Relaxed structures: Ge7C

Biaxial strain was applied to Ge7C in the (001) plane. Positive strain is tensile. Indices refer to the conventional cell of the ordered crystal (Amm2). The atoms and the rest of the lattice relaxed, so that the only stress is the imposed one.

Ge7C (Amm2), relaxed in SOGGA (VASP):
{"group": "Amm2", "cell": {"a": 3.807, "b": 7.64, "c": 10.793}, "sites": [["C", "2a", 0, 0, 0.998], ["Ge", "2a", 0, 0, 0.4965], ["Ge", "2b", 0.5, 0, 0.1018], ["Ge", "2b", 0.5, 0, 0.6259], ["Ge", "4d", 0, 0.2205, 0.8878], ["Ge", "4e", 0.5, 0.2484, 0.2511]]}

Ge7C (Amm2), relaxed in PBEsol+D3(BJ) (GPAW):
{"group": "Amm2", "cell": {"a": 3.802, "b": 7.629, "c": 10.773}, "sites": [["C", "2a", 0, 0, 0.9983], ["Ge", "2a", 0, 0, 0.4966], ["Ge", "2b", 0.5, 0, 0.1019], ["Ge", "2b", 0.5, 0, 0.6262], ["Ge", "4d", 0, 0.2211, 0.8876], ["Ge", "4e", 0.5, 0.2476, 0.251]]}

Ge7C (Amm2), relaxed in HSE06 (our DFT code):
{"group": "Amm2", "cell": {"a": 3.824, "b": 7.675, "c": 10.89}, "sites": [["C", "2a", 0, 0, 0.9971], ["Ge", "2a", 0, 0, 0.4973], ["Ge", "2b", 0.5, 0, 0.104], ["Ge", "2b", 0.5, 0, 0.6251], ["Ge", "4d", 0, 0.2219, 0.8873], ["Ge", "4e", 0.5, 0.249, 0.7509]]}

Ge7C (Amm2), relaxed in HSE12 (our DFT code):
{"group": "Amm2", "cell": {"a": 3.815, "b": 7.657, "c": 10.858}, "sites": [["C", "2a", 0, 0, 0.9972], ["Ge", "2a", 0, 0, 0.4972], ["Ge", "2b", 0.5, 0, 0.1045], ["Ge", "2b", 0.5, 0, 0.6247], ["Ge", "4d", 0, 0.222, 0.8872], ["Ge", "4e", 0.5, 0.2485, 0.7509]]}

Ge7C (Amm2), relaxed in LDA (CP2K):
{"group": "Amm2", "cell": {"a": 3.769, "b": 7.553, "c": 10.695}, "sites": [["C", "2a", 0, 0, 0.9969], ["Ge", "2a", 0, 0, 0.4977], ["Ge", "2b", 0.5, 0, 0.1037], ["Ge", "2b", 0.5, 0, 0.6253], ["Ge", "4d", 0, 0.2223, 0.8871], ["Ge", "4e", 0.5, 0.2494, 0.7511]]}

Ge7C (Amm2), -1.6% biaxial strain in the (001) plane, relaxed in r2SCAN (our DFT code):
{"group": "Amm2", "cell": {"a": 3.773, "b": 7.543, "c": 11.002}, "sites": [["C", "2a", 0, 0, 0.9965], ["Ge", "2a", 0, 0, 0.4986], ["Ge", "2b", 0.5, 0, 0.1029], ["Ge", "2b", 0.5, 0, 0.6263], ["Ge", "4d", 0, 0.2235, 0.8868], ["Ge", "4e", 0.5, 0.249, 0.251]]}

Ge7C (Amm2), -1.6% biaxial strain in the (001) plane, relaxed in PBEsol (our DFT code):
{"group": "Amm2", "cell": {"a": 3.764, "b": 7.546, "c": 11.001}, "sites": [["C", "2a", 0, 0, 0.9969], ["Ge", "2a", 0, 0, 0.498], ["Ge", "2b", 0.5, 0, 0.1009], ["Ge", "2b", 0.5, 0, 0.6272], ["Ge", "4d", 0, 0.2222, 0.8875], ["Ge", "4e", 0.5, 0.2472, 0.2509]]}

Ge7C (Amm2), -1.6% biaxial strain in the (001) plane, relaxed in SOGGA (VASP):
{"group": "Amm2", "cell": {"a": 3.746, "b": 7.517, "c": 10.951}, "sites": [["C", "2a", 0, 0, 0.9973], ["Ge", "2a", 0, 0, 0.4977], ["Ge", "2b", 0.5, 0, 0.1006], ["Ge", "2b", 0.5, 0, 0.6274], ["Ge", "4d", 0, 0.2218, 0.8877], ["Ge", "4e", 0.5, 0.2466, 0.2509]]}

Ge7C (Amm2), -1.6% biaxial strain in the (001) plane, relaxed in HSE06 (our DFT code):
{"group": "Amm2", "cell": {"a": 3.764, "b": 7.553, "c": 11.014}, "sites": [["C", "2a", 0, 0, 0.9968], ["Ge", "2a", 0, 0, 0.4979], ["Ge", "2b", 0.5, 0, 0.1028], ["Ge", "2b", 0.5, 0, 0.6262], ["Ge", "4d", 0, 0.2227, 0.8873], ["Ge", "4e", 0.5, 0.2494, 0.2508]]}

Ge7C (Amm2), -1.6% biaxial strain in the (001) plane, relaxed in HSE12 (our DFT code):
{"group": "Amm2", "cell": {"a": 3.754, "b": 7.534, "c": 10.981}, "sites": [["C", "2a", 0, 0, 0.9969], ["Ge", "2a", 0, 0, 0.4979], ["Ge", "2b", 0.5, 0, 0.1033], ["Ge", "2b", 0.5, 0, 0.6258], ["Ge", "4d", 0, 0.2228, 0.8872], ["Ge", "4e", 0.5, 0.2499, 0.2508]]}

Ge7C (Amm2), -1.6% biaxial strain in the (001) plane, relaxed in LDA (CP2K):
{"group": "Amm2", "cell": {"a": 3.708, "b": 7.432, "c": 10.83}, "sites": [["C", "2a", 0, 0, 0.9965], ["Ge", "2a", 0, 0, 0.4985], ["Ge", "2b", 0.5, 0, 0.1026], ["Ge", "2b", 0.5, 0, 0.6265], ["Ge", "4d", 0, 0.2235, 0.887], ["Ge", "4e", 0.5, 0.249, 0.251]]}

Ge7C (Amm2), -0.8% biaxial strain in the (001) plane, relaxed in r2SCAN (our DFT code):
{"group": "Amm2", "cell": {"a": 3.803, "b": 7.605, "c": 10.936}, "sites": [["C", "2a", 0, 0, 0.9967], ["Ge", "2a", 0, 0, 0.4983], ["Ge", "2b", 0.5, 0, 0.1035], ["Ge", "2b", 0.5, 0, 0.6257], ["Ge", "4d", 0, 0.223, 0.8868], ["Ge", "4e", 0.5, 0.2498, 0.2511]]}

Ge7C (Amm2), -0.8% biaxial strain in the (001) plane, relaxed in PBEsol (our DFT code):
{"group": "Amm2", "cell": {"a": 3.795, "b": 7.607, "c": 10.926}, "sites": [["C", "2a", 0, 0, 0.9972], ["Ge", "2a", 0, 0, 0.4976], ["Ge", "2b", 0.5, 0, 0.1015], ["Ge", "2b", 0.5, 0, 0.6266], ["Ge", "4d", 0, 0.2216, 0.8875], ["Ge", "4e", 0.5, 0.248, 0.251]]}

Ge7C (Amm2), -0.8% biaxial strain in the (001) plane, relaxed in SOGGA (VASP):
{"group": "Amm2", "cell": {"a": 3.776, "b": 7.578, "c": 10.873}, "sites": [["C", "2a", 0, 0, 0.9977], ["Ge", "2a", 0, 0, 0.4971], ["Ge", "2b", 0.5, 0, 0.1013], ["Ge", "2b", 0.5, 0, 0.6266], ["Ge", "4d", 0, 0.2211, 0.8877], ["Ge", "4e", 0.5, 0.2476, 0.251]]}

Ge7C (Amm2), -0.8% biaxial strain in the (001) plane, relaxed in HSE06 (our DFT code):
{"group": "Amm2", "cell": {"a": 3.794, "b": 7.614, "c": 10.953}, "sites": [["C", "2a", 0, 0, 0.997], ["Ge", "2a", 0, 0, 0.4976], ["Ge", "2b", 0.5, 0, 0.1034], ["Ge", "2b", 0.5, 0, 0.6257], ["Ge", "4d", 0, 0.2223, 0.8873], ["Ge", "4e", 0.5, 0.2498, 0.7508]]}

Ge7C (Amm2), -0.8% biaxial strain in the (001) plane, relaxed in HSE12 (our DFT code):
{"group": "Amm2", "cell": {"a": 3.785, "b": 7.595, "c": 10.922}, "sites": [["C", "2a", 0, 0, 0.9971], ["Ge", "2a", 0, 0, 0.4975], ["Ge", "2b", 0.5, 0, 0.1039], ["Ge", "2b", 0.5, 0, 0.6253], ["Ge", "4d", 0, 0.2225, 0.8872], ["Ge", "4e", 0.5, 0.2493, 0.7509]]}

Ge7C (Amm2), -0.8% biaxial strain in the (001) plane, relaxed in LDA (CP2K):
{"group": "Amm2", "cell": {"a": 3.739, "b": 7.493, "c": 10.763}, "sites": [["C", "2a", 0, 0, 0.9967], ["Ge", "2a", 0, 0, 0.4981], ["Ge", "2b", 0.5, 0, 0.1032], ["Ge", "2b", 0.5, 0, 0.6259], ["Ge", "4d", 0, 0.2229, 0.887], ["Ge", "4e", 0.5, 0.2498, 0.251]]}

Ge7C (Amm2), +0.8% biaxial strain in the (001) plane, relaxed in r2SCAN (our DFT code):
{"group": "Amm2", "cell": {"a": 3.865, "b": 7.727, "c": 10.805}, "sites": [["C", "2a", 0, 0, 0.9969], ["Ge", "2a", 0, 0, 0.4977], ["Ge", "2b", 0.5, 0, 0.1044], ["Ge", "2b", 0.5, 0, 0.6248], ["Ge", "4d", 0, 0.2221, 0.8869], ["Ge", "4e", 0.5, 0.249, 0.7512]]}

Ge7C (Amm2), +0.8% biaxial strain in the (001) plane, relaxed in PBEsol (our DFT code):
{"group": "Amm2", "cell": {"a": 3.856, "b": 7.73, "c": 10.769}, "sites": [["C", "2a", 0, 0, 0.9976], ["Ge", "2a", 0, 0, 0.4969], ["Ge", "2b", 0.5, 0, 0.1023], ["Ge", "2b", 0.5, 0, 0.6255], ["Ge", "4d", 0, 0.2205, 0.8876], ["Ge", "4e", 0.5, 0.2492, 0.2512]]}

Ge7C (Amm2), +0.8% biaxial strain in the (001) plane, relaxed in SOGGA (VASP):
{"group": "Amm2", "cell": {"a": 3.837, "b": 7.701, "c": 10.708}, "sites": [["C", "2a", 0, 0, 0.9983], ["Ge", "2a", 0, 0, 0.4962], ["Ge", "2b", 0.5, 0, 0.1022], ["Ge", "2b", 0.5, 0, 0.6254], ["Ge", "4d", 0, 0.2199, 0.8878], ["Ge", "4e", 0.5, 0.2489, 0.2512]]}

Ge7C (Amm2), +0.8% biaxial strain in the (001) plane, relaxed in HSE06 (our DFT code):
{"group": "Amm2", "cell": {"a": 3.855, "b": 7.737, "c": 10.824}, "sites": [["C", "2a", 0, 0, 0.9972], ["Ge", "2a", 0, 0, 0.497], ["Ge", "2b", 0.5, 0, 0.1045], ["Ge", "2b", 0.5, 0, 0.6246], ["Ge", "4d", 0, 0.2214, 0.8873], ["Ge", "4e", 0.5, 0.2483, 0.751]]}

Ge7C (Amm2), +0.8% biaxial strain in the (001) plane, relaxed in HSE12 (our DFT code):
{"group": "Amm2", "cell": {"a": 3.846, "b": 7.718, "c": 10.795}, "sites": [["C", "2a", 0, 0, 0.9973], ["Ge", "2a", 0, 0, 0.497], ["Ge", "2b", 0.5, 0, 0.1051], ["Ge", "2b", 0.5, 0, 0.6242], ["Ge", "4d", 0, 0.2216, 0.8872], ["Ge", "4e", 0.5, 0.2478, 0.751]]}

Ge7C (Amm2), +0.8% biaxial strain in the (001) plane, relaxed in LDA (CP2K):
{"group": "Amm2", "cell": {"a": 3.799, "b": 7.613, "c": 10.627}, "sites": [["C", "2a", 0, 0, 0.997], ["Ge", "2a", 0, 0, 0.4974], ["Ge", "2b", 0.5, 0, 0.1041], ["Ge", "2b", 0.5, 0, 0.6248], ["Ge", "4d", 0, 0.2217, 0.8871], ["Ge", "4e", 0.5, 0.2489, 0.7512]]}

Ge7C (Amm2), +1.6% biaxial strain in the (001) plane, relaxed in r2SCAN (our DFT code):
{"group": "Amm2", "cell": {"a": 3.895, "b": 7.789, "c": 10.738}, "sites": [["C", "2a", 0, 0, 0.997], ["Ge", "2a", 0, 0, 0.4975], ["Ge", "2b", 0.5, 0, 0.1047], ["Ge", "2b", 0.5, 0, 0.6245], ["Ge", "4d", 0, 0.2216, 0.8869], ["Ge", "4e", 0.5, 0.2486, 0.7513]]}

Ge7C (Amm2), +1.6% biaxial strain in the (001) plane, relaxed in PBEsol (our DFT code):
{"group": "Amm2", "cell": {"a": 3.886, "b": 7.791, "c": 10.687}, "sites": [["C", "2a", 0, 0, 0.9979], ["Ge", "2a", 0, 0, 0.4966], ["Ge", "2b", 0.5, 0, 0.1026], ["Ge", "2b", 0.5, 0, 0.6251], ["Ge", "4d", 0, 0.2198, 0.8876], ["Ge", "4e", 0.5, 0.2496, 0.2513]]}

Ge7C (Amm2), +1.6% biaxial strain in the (001) plane, relaxed in SOGGA (VASP):
{"group": "Amm2", "cell": {"a": 3.867, "b": 7.762, "c": 10.621}, "sites": [["C", "2a", 0, 0, 0.9985], ["Ge", "2a", 0, 0, 0.4959], ["Ge", "2b", 0.5, 0, 0.1023], ["Ge", "2b", 0.5, 0, 0.6249], ["Ge", "4d", 0, 0.2192, 0.8878], ["Ge", "4e", 0.5, 0.2492, 0.2513]]}

Ge7C (Amm2), +1.6% biaxial strain in the (001) plane, relaxed in PBEsol+D3(BJ) (GPAW):
{"group": "Amm2", "cell": {"a": 3.863, "b": 7.751, "c": 10.606}, "sites": [["C", "2a", 0, 0, 0.9988], ["Ge", "2a", 0, 0, 0.4958], ["Ge", "2b", 0.5, 0, 0.1027], ["Ge", "2b", 0.5, 0, 0.6251], ["Ge", "4d", 0, 0.2199, 0.8876], ["Ge", "4e", 0.5, 0.2487, 0.2512]]}

Ge7C (Amm2), +1.6% biaxial strain in the (001) plane, relaxed in r2SCAN+D3(BJ) (GPAW):
{"group": "Amm2", "cell": {"a": 3.883, "b": 7.767, "c": 10.701}, "sites": [["C", "2a", 0, 0, 0.9974], ["Ge", "2a", 0, 0, 0.4971], ["Ge", "2b", 0.5, 0, 0.1051], ["Ge", "2b", 0.5, 0, 0.6244], ["Ge", "4d", 0, 0.2219, 0.8868], ["Ge", "4e", 0.5, 0.2489, 0.7512]]}

Ge7C (Amm2), +1.6% biaxial strain in the (001) plane, relaxed in HSE06 (our DFT code):
{"group": "Amm2", "cell": {"a": 3.886, "b": 7.798, "c": 10.753}, "sites": [["C", "2a", 0, 0, 0.9974], ["Ge", "2a", 0, 0, 0.4968], ["Ge", "2b", 0.5, 0, 0.105], ["Ge", "2b", 0.5, 0, 0.624], ["Ge", "4d", 0, 0.2209, 0.8873], ["Ge", "4e", 0.5, 0.2477, 0.7512]]}

Ge7C (Amm2), +1.6% biaxial strain in the (001) plane, relaxed in HSE12 (our DFT code):
{"group": "Amm2", "cell": {"a": 3.876, "b": 7.779, "c": 10.727}, "sites": [["C", "2a", 0, 0, 0.9974], ["Ge", "2a", 0, 0, 0.4967], ["Ge", "2b", 0.5, 0, 0.1056], ["Ge", "2b", 0.5, 0, 0.6236], ["Ge", "4d", 0, 0.2211, 0.8872], ["Ge", "4e", 0.5, 0.2472, 0.7511]]}

Ge7C (Amm2), +1.6% biaxial strain in the (001) plane, relaxed in LDA (CP2K):
{"group": "Amm2", "cell": {"a": 3.829, "b": 7.674, "c": 10.557}, "sites": [["C", "2a", 0, 0, 0.9971], ["Ge", "2a", 0, 0, 0.497], ["Ge", "2b", 0.5, 0, 0.1045], ["Ge", "2b", 0.5, 0, 0.6244], ["Ge", "4d", 0, 0.2211, 0.8872], ["Ge", "4e", 0.5, 0.2484, 0.7513]]}

Ge7C (Amm2), +1.6% biaxial strain in the (001) plane, other dimensions held, relaxed in r2SCAN (our DFT code):
{"group": "Amm2", "cell": {"a": 3.895, "b": 7.789, "c": 10.87}, "sites": [["C", "2a", 0, 0, 0.9965], ["Ge", "2a", 0, 0, 0.498], ["Ge", "2b", 0.5, 0, 0.1046], ["Ge", "2b", 0.5, 0, 0.6248], ["Ge", "4d", 0, 0.2219, 0.8868], ["Ge", "4e", 0.5, 0.2483, 0.7513]]}

Ge7C (Amm2), +1.6% biaxial strain in the (001) plane, other dimensions held, relaxed in PBEsol (our DFT code):
{"group": "Amm2", "cell": {"a": 3.886, "b": 7.791, "c": 10.85}, "sites": [["C", "2a", 0, 0, 0.9971], ["Ge", "2a", 0, 0, 0.4973], ["Ge", "2b", 0.5, 0, 0.1026], ["Ge", "2b", 0.5, 0, 0.6255], ["Ge", "4d", 0, 0.2203, 0.8875], ["Ge", "4e", 0.5, 0.2499, 0.2513]]}

Ge7C (Amm2), +1.6% biaxial strain in the (001) plane, other dimensions held, relaxed in SOGGA (VASP):
{"group": "Amm2", "cell": {"a": 3.867, "b": 7.762, "c": 10.794}, "sites": [["C", "2a", 0, 0, 0.9977], ["Ge", "2a", 0, 0, 0.4966], ["Ge", "2b", 0.5, 0, 0.1024], ["Ge", "2b", 0.5, 0, 0.6253], ["Ge", "4d", 0, 0.2198, 0.8877], ["Ge", "4e", 0.5, 0.2497, 0.2512]]}

Ge7C (Amm2), +1.6% biaxial strain in the (001) plane, other dimensions held, relaxed in HSE06 (our DFT code):
{"group": "Amm2", "cell": {"a": 3.886, "b": 7.798, "c": 10.889}, "sites": [["C", "2a", 0, 0, 0.9968], ["Ge", "2a", 0, 0, 0.4974], ["Ge", "2b", 0.5, 0, 0.1046], ["Ge", "2b", 0.5, 0, 0.6246], ["Ge", "4d", 0, 0.2214, 0.8873], ["Ge", "4e", 0.5, 0.2477, 0.7511]]}

Ge7C (Amm2), +1.6% biaxial strain in the (001) plane, other dimensions held, relaxed in HSE12 (our DFT code):
{"group": "Amm2", "cell": {"a": 3.876, "b": 7.779, "c": 10.856}, "sites": [["C", "2a", 0, 0, 0.9968], ["Ge", "2a", 0, 0, 0.4973], ["Ge", "2b", 0.5, 0, 0.1053], ["Ge", "2b", 0.5, 0, 0.6241], ["Ge", "4d", 0, 0.2216, 0.8871], ["Ge", "4e", 0.5, 0.2472, 0.7511]]}

Ge7C (Amm2), +1.6% biaxial strain in the (001) plane, other dimensions held, relaxed in LDA (CP2K):
{"group": "Amm2", "cell": {"a": 3.829, "b": 7.674, "c": 10.695}, "sites": [["C", "2a", 0, 0, 0.9965], ["Ge", "2a", 0, 0, 0.4977], ["Ge", "2b", 0.5, 0, 0.1042], ["Ge", "2b", 0.5, 0, 0.6248], ["Ge", "4d", 0, 0.2215, 0.8871], ["Ge", "4e", 0.5, 0.2483, 0.7513]]}
